Relaxed structures: Fe7Ir

One point defect at a time was put into Fe7Ir: Fe vacancy (site 2 of 3); Fe vacancy (site 3 of 3); Ir vacancy. The perfect cell has 32 atoms. Its lattice was held, and the atoms relaxed.

Fe7Ir (I4/mmm), spin-polarized, relaxed in r2SCAN+rVV10:
{"group": "I4/mmm", "cell": {"a": 4.101, "c": 11.519}, "sites": [["Fe", "2a", 0, 0, 0], ["Fe", "4e", 0, 0, 0.2481], ["Fe", "8g", 0, 0.5, 0.1281], ["Ir", "2b", 0, 0, 0.5]]}

A neutral Fe vacancy (site 2 of 3) in Fe7Ir (I4/mmm), 32-atom cell, spin-polarized, relaxed in r2SCAN:
{"group": "I4mm", "cell": {"a": 5.824, "c": 23.102}, "sites": [["Fe", "2a", 0, 0, 0.252], ["Fe", "2a", 0, 0, 0.3739], ["Fe", "2a", 0, 0, 0.6272], ["Fe", "2a", 0, 0, 0.7478], ["Fe", "2a", 0, 0, 0.8735], ["Fe", "4b", 0, 0.5, 0.0016], ["Fe", "4b", 0, 0.5, 0.1241], ["Fe", "4b", 0, 0.5, 0.3761], ["Fe", "8c", 0.2399, 0.2399, 0.1836], ["Fe", "8c", 0.2415, 0.2415, 0.0664], ["Fe", "8c", 0.2478, 0.2478, 0.4364], ["Fe", "8c", 0.2492, 0.2492, 0.8134], ["Ir", "2a", 0, 0, 0.502], ["Ir", "2a", 0, 0, 0.9982], ["Ir", "4b", 0, 0.5, 0.2489]]}

A neutral Fe vacancy (site 2 of 3) in Fe7Ir (I4/mmm), 32-atom cell, spin-polarized, relaxed in PBEsol:
{"group": "I4mm", "cell": {"a": 5.685, "c": 22.871}, "sites": [["Fe", "2a", 0, 0, 0.251], ["Fe", "2a", 0, 0, 0.3751], ["Fe", "2a", 0, 0, 0.6251], ["Fe", "2a", 0, 0, 0.7488], ["Fe", "2a", 0, 0, 0.8752], ["Fe", "4b", 0, 0.5, 0.0008], ["Fe", "4b", 0, 0.5, 0.125], ["Fe", "4b", 0, 0.5, 0.3749], ["Fe", "8c", 0.2438, 0.2438, 0.0665], ["Fe", "8c", 0.2441, 0.2441, 0.1836], ["Fe", "8c", 0.2488, 0.2488, 0.4356], ["Fe", "8c", 0.2495, 0.2495, 0.8141], ["Ir", "2a", 0, 0, 0.5021], ["Ir", "2a", 0, 0, 0.9995], ["Ir", "4b", 0, 0.5, 0.2488]]}

A neutral Fe vacancy (site 2 of 3) in Fe7Ir (I4/mmm), 32-atom cell, spin-polarized, relaxed in r2SCAN+rVV10:
{"group": "I4mm", "cell": {"a": 5.8, "c": 23.038}, "sites": [["Fe", "2a", 0, 0, 0.252], ["Fe", "2a", 0, 0, 0.3739], ["Fe", "2a", 0, 0, 0.6271], ["Fe", "2a", 0, 0, 0.7477], ["Fe", "2a", 0, 0, 0.8736], ["Fe", "4b", 0, 0.5, 0.0016], ["Fe", "4b", 0, 0.5, 0.1241], ["Fe", "4b", 0, 0.5, 0.376], ["Fe", "8c", 0.2397, 0.2397, 0.1835], ["Fe", "8c", 0.2414, 0.2414, 0.0665], ["Fe", "8c", 0.2477, 0.2477, 0.4363], ["Fe", "8c", 0.2492, 0.2492, 0.8134], ["Ir", "2a", 0, 0, 0.5021], ["Ir", "2a", 0, 0, 0.9982], ["Ir", "4b", 0, 0.5, 0.2489]]}

A neutral Fe vacancy (site 3 of 3) in Fe7Ir (I4/mmm), 32-atom cell, spin-polarized, relaxed in r2SCAN:
31
Lattice="4.1179 4.1179 0 4.1179 -4.1179 0 0 -4.1179 -11.5508" pbc="T T T"
Fe 4.118 -6.177 -10.073
Fe 2.059 -4.118 -10.071
Fe 6.177 -4.118 -10.07
Fe 4.118 -2.059 -10.073
Fe 4.125 -4.118 -8.677
Fe 4.111 0 -8.677
Fe 2.059 -2.053 -8.631
Fe 6.177 -2.065 -8.631
Fe 2.059 -4.118 -7.258
Fe 4.118 -6.177 -7.24
Fe 6.177 -4.118 -7.217
Fe 4.118 -2.059 -7.24
Ir 4.107 -4.118 -5.75
Ir 4.128 0 -5.75
Fe 2.059 -2.172 -5.693
Fe 6.177 -1.946 -5.693
Fe 4.118 -2.059 -4.32
Fe 2.059 0 -4.269
Fe 4.118 2.059 -4.32
Fe 2.059 -2.13 -2.953
Fe 6.177 -1.987 -2.953
Fe 4.029 -4.118 -2.926
Fe 4.207 0 -2.926
Fe 4.118 -2.059 -1.514
Fe 2.059 0 -1.506
Fe 4.118 2.059 -1.514
Fe 6.177 0 -1.438
Ir 2.059 -2.05 -0.009
Fe 0.005 0 -0.012
Fe 4.113 0 -0.012
Ir 2.059 2.05 -0.009

A neutral Fe vacancy (site 3 of 3) in Fe7Ir (I4/mmm), 32-atom cell, spin-polarized, relaxed in PBEsol:
31
Lattice="4.02 4.02 0 4.02 -4.02 0 0 -4.02 -11.4357" pbc="T T T"
Fe 4.02 -6.03 -9.957
Fe 6.03 -4.02 -9.955
Fe 4.02 -2.01 -9.957
Fe 2.01 -4.02 -9.949
Fe 4.022 -4.02 -8.566
Fe 2.01 -2.002 -8.556
Fe 6.03 -2.018 -8.556
Fe 4.018 0 -8.566
Fe 4.02 -6.03 -7.171
Fe 2.01 -4.02 -7.18
Fe 4.02 -2.01 -7.171
Fe 6.03 -4.02 -7.118
Ir 3.976 -4.02 -5.681
Fe 2.01 -2.058 -5.687
Fe 6.03 -1.963 -5.687
Ir 4.064 0 -5.681
Fe 4.02 -2.01 -4.255
Fe 4.02 2.01 -4.255
Fe 2.01 0 -4.248
Fe 3.97 -4.02 -2.913
Fe 2.01 -2.035 -2.899
Fe 6.03 -1.985 -2.899
Fe 4.07 0 -2.913
Fe 4.02 -2.01 -1.508
Fe 2.01 0 -1.505
Fe 6.03 0 -1.472
Fe 4.02 2.01 -1.508
Ir 2.01 -2.007 -0.01
Fe 0.004 0 -0.013
Fe 4.016 0 -0.013
Ir 2.01 2.007 -0.01

A neutral Fe vacancy (site 3 of 3) in Fe7Ir (I4/mmm), 32-atom cell, spin-polarized, relaxed in r2SCAN+rVV10:
31
Lattice="4.1014 4.1014 0 4.1014 -4.1014 0 0 -4.1014 -11.5192" pbc="T T T"
Fe 4.101 -6.152 -10.044
Fe 2.051 -4.101 -10.041
Fe 6.152 -4.101 -10.042
Fe 4.101 -2.051 -10.044
Fe 4.109 -4.101 -8.651
Fe 4.094 0 -8.651
Fe 6.152 -2.057 -8.607
Fe 2.051 -2.045 -8.607
Fe 4.101 -6.152 -7.221
Fe 2.051 -4.101 -7.24
Fe 6.152 -4.101 -7.195
Fe 4.101 -2.051 -7.221
Ir 4.087 -4.101 -5.733
Fe 2.051 -2.162 -5.678
Fe 6.152 -1.94 -5.678
Ir 4.115 0 -5.733
Fe 4.101 -2.051 -4.307
Fe 2.051 0 -4.258
Fe 4.101 2.051 -4.307
Fe 4.011 -4.101 -2.92
Fe 2.051 -2.123 -2.946
Fe 6.152 -1.979 -2.946
Fe 4.192 0 -2.92
Fe 4.101 -2.051 -1.511
Fe 2.051 0 -1.507
Fe 4.101 2.051 -1.511
Fe 6.152 0 -1.435
Ir 2.051 -2.042 -0.009
Fe 0.005 0 -0.013
Fe 4.097 0 -0.013
Ir 2.051 2.042 -0.009

A neutral Ir vacancy in Fe7Ir (I4/mmm), 32-atom cell, spin-polarized, relaxed in r2SCAN:
{"group": "I4/mmm", "cell": {"a": 5.824, "c": 23.102}, "sites": [["Fe", "4c", 0, 0.5, 0], ["Fe", "4e", 0, 0, 0.1274], ["Fe", "4e", 0, 0, 0.2508], ["Fe", "4e", 0, 0, 0.3759], ["Fe", "8g", 0, 0.5, 0.1221], ["Fe", "16m", 0.2369, 0.2369, 0.0604], ["Fe", "16m", 0.2492, 0.2492, 0.3147], ["Ir", "2b", 0, 0, 0.5], ["Ir", "4d", 0, 0.5, 0.25]]}

A neutral Ir vacancy in Fe7Ir (I4/mmm), 32-atom cell, spin-polarized, relaxed in PBEsol:
{"group": "I4/mmm", "cell": {"a": 5.685, "c": 22.871}, "sites": [["Fe", "4c", 0, 0.5, 0], ["Fe", "4e", 0, 0, 0.125], ["Fe", "4e", 0, 0, 0.2496], ["Fe", "4e", 0, 0, 0.3777], ["Fe", "8g", 0, 0.5, 0.123], ["Fe", "16m", 0.2387, 0.2387, 0.0609], ["Fe", "16m", 0.2486, 0.2486, 0.3155], ["Ir", "2b", 0, 0, 0.5], ["Ir", "4d", 0, 0.5, 0.25]]}

A neutral Ir vacancy in Fe7Ir (I4/mmm), 32-atom cell, spin-polarized, relaxed in r2SCAN+rVV10:
{"group": "I4/mmm", "cell": {"a": 5.8, "c": 23.038}, "sites": [["Fe", "4c", 0, 0.5, 0], ["Fe", "4e", 0, 0, 0.1273], ["Fe", "4e", 0, 0, 0.2507], ["Fe", "4e", 0, 0, 0.3761], ["Fe", "8g", 0, 0.5, 0.1221], ["Fe", "16m", 0.2367, 0.2367, 0.0603], ["Fe", "16m", 0.2491, 0.2491, 0.3148], ["Ir", "2b", 0, 0, 0.5], ["Ir", "4d", 0, 0.5, 0.25]]}
